Relaxed structures: Li

In pure Li, every Li atom was replaced by K or Ag. Each began in the structure of Li, and the atoms and the lattice relaxed within its symmetry.

Li (Fm-3m), relaxed in WC (SIESTA):
{"group": "Fm-3m", "cell": {"a": 4.324}, "sites": [["Li", "4a", 0, 0, 0]]}
